Relaxed structures: CuWO4

In CuWO4, one W atom in 4 was replaced by In or Bi. All runs used one cell of 24 atoms, in which the atoms and the lattice relaxed.

In substituting for W in CuWO4 (P-1), 1 in 4, spin-polarized, not the ground state, relaxed in r2SCAN:
24
Lattice="-4.4549 4.9475 0.0222 4.8385 4.915 0.1054 3.8756 -0.2255 -5.7644" pbc="T T T"
O 2.842 4.968 -5.19
O 5.39 1.856 -5.035
O 5.488 6.877 -4.877
W 6.613 3.584 -4.762
O 7.712 4.973 -4.802
W 1.927 3.47 -4.744
O 3.085 2.629 -3.697
O 3.251 7.45 -3.671
Cu -0.216 6.002 -3.649
Cu 4.413 6.018 -3.643
O 0.811 4.339 -3.478
O 5.429 4.399 -3.441
O 0.851 7.041 -2.371
O 3.504 5.189 -2.274
Cu 4.404 3.611 -2.073
O -1.166 5.316 -2.088
O 0.986 2.062 -1.972
Cu -0.114 3.666 -1.904
In 2.212 6.278 -1.03
W -2.342 6.161 -0.874
O -1.303 2.899 -0.644
O -0.975 7.738 -0.611
O -3.261 4.67 -0.486
O 1.57 4.449 -0.327

In substituting for W in CuWO4 (P-1), 1 in 4, spin-polarized, not the ground state, relaxed in PBEsol (doubtful):
24
Lattice="-4.4331 4.9445 0.028 4.8138 4.9114 0.1146 3.8542 -0.2342 -5.7776" pbc="T T T"
O 2.824 4.968 -5.194
O 5.365 1.856 -5.049
O 5.466 6.877 -4.912
W 6.575 3.579 -4.763
O 7.681 4.973 -4.798
W 1.888 3.466 -4.74
O 3.033 2.628 -3.68
Cu -0.23 6.001 -3.663
Cu 4.392 6.005 -3.662
O 3.241 7.441 -3.681
O 0.788 4.296 -3.442
O 5.401 4.394 -3.445
O 0.844 7.035 -2.389
O 3.475 5.179 -2.29
Cu 4.377 3.602 -2.069
O -1.142 5.259 -2.06
O 0.976 2.074 -1.961
Cu -0.11 3.634 -1.898
In 2.207 6.28 -1.046
W -2.307 6.16 -0.85
O -1.268 2.905 -0.649
O -0.969 7.722 -0.598
O -3.252 4.674 -0.454
O 1.564 4.454 -0.328

In substituting for W in CuWO4 (P-1), 1 in 4, spin-polarized, not the ground state, relaxed in HSE06:
24
Lattice="-4.4764 4.9069 -0.0152 4.9207 4.9266 0.1672 3.8559 -0.2147 -5.7485" pbc="T T T"
O 2.826 4.923 -5.193
O 5.433 1.875 -4.976
W 1.916 3.441 -4.751
O 5.536 6.871 -4.806
W 6.686 3.601 -4.722
O 7.785 4.96 -4.677
O 3.08 2.617 -3.714
O 3.284 7.401 -3.666
Cu -0.207 5.983 -3.637
Cu 4.457 6.006 -3.601
O 0.801 4.319 -3.493
O 5.464 4.41 -3.38
O 0.845 7.007 -2.361
O 3.555 5.209 -2.24
Cu 4.431 3.625 -2.061
O -1.168 5.312 -2.095
O 1.019 2.072 -1.918
Cu -0.146 3.636 -1.931
In 2.226 6.3 -1.019
W -2.343 6.134 -0.871
O -1.349 2.863 -0.671
O -0.949 7.72 -0.625
O -3.254 4.656 -0.495
O 1.675 4.485 -0.255

Bi substituting for W in CuWO4 (P-1), 1 in 4, spin-polarized, not the ground state, relaxed in PBEsol (doubtful):
24
Lattice="-4.4673 4.9399 0.1025 4.9203 4.9712 0.0987 3.9681 -0.2462 -5.8191" pbc="T T T"
O 2.954 5.014 -5.195
O 5.494 1.899 -5.1
O 7.652 4.928 -5.13
O 5.676 6.969 -4.912
W 1.991 3.535 -4.724
W 6.624 3.476 -4.723
O 3.184 2.65 -3.742
Cu 4.577 6.076 -3.65
Cu -0.124 6.033 -3.646
O 3.379 7.538 -3.626
O 0.873 4.342 -3.472
O 5.557 4.366 -3.441
O 3.624 5.191 -2.287
O 0.982 7 -2.163
O -1.143 5.317 -2.113
O 1.017 2.062 -1.992
Cu 4.556 3.613 -1.965
Cu 0.001 3.709 -1.837
W -2.229 6.174 -0.881
Bi 2.436 6.231 -0.896
O -1.234 2.94 -0.616
O -1.028 7.727 -0.541
O 1.438 4.486 -0.369
O -3.206 4.704 -0.393

Bi substituting for W in CuWO4 (P-1), 1 in 4, spin-polarized, not the ground state, relaxed in HSE06:
24
Lattice="-4.5009 4.9704 0.0957 4.8699 4.9297 -0.0888 4.0762 -0.1689 -5.8591" pbc="T T T"
O 7.757 5.027 -5.262
O 3.001 5.053 -5.277
O 5.546 1.95 -5.185
O 5.696 7.019 -5.211
W 6.72 3.54 -4.861
W 2.022 3.61 -4.798
Cu 4.569 6.074 -3.878
O 3.208 2.701 -3.842
O 3.404 7.665 -3.755
O 5.623 4.355 -3.68
Cu -0.117 6.1 -3.707
O 0.894 4.415 -3.564
O 3.625 5.251 -2.405
O 1.006 6.972 -2.333
O -1.151 5.398 -2.165
O 1.041 2.056 -2.052
Cu 4.565 3.623 -2.077
Cu -0.051 3.72 -1.923
Bi 2.441 6.17 -1.061
W -2.278 6.211 -0.941
O -1.301 2.936 -0.675
O -1.109 7.701 -0.594
O 1.457 4.507 -0.526
O -3.225 4.718 -0.454
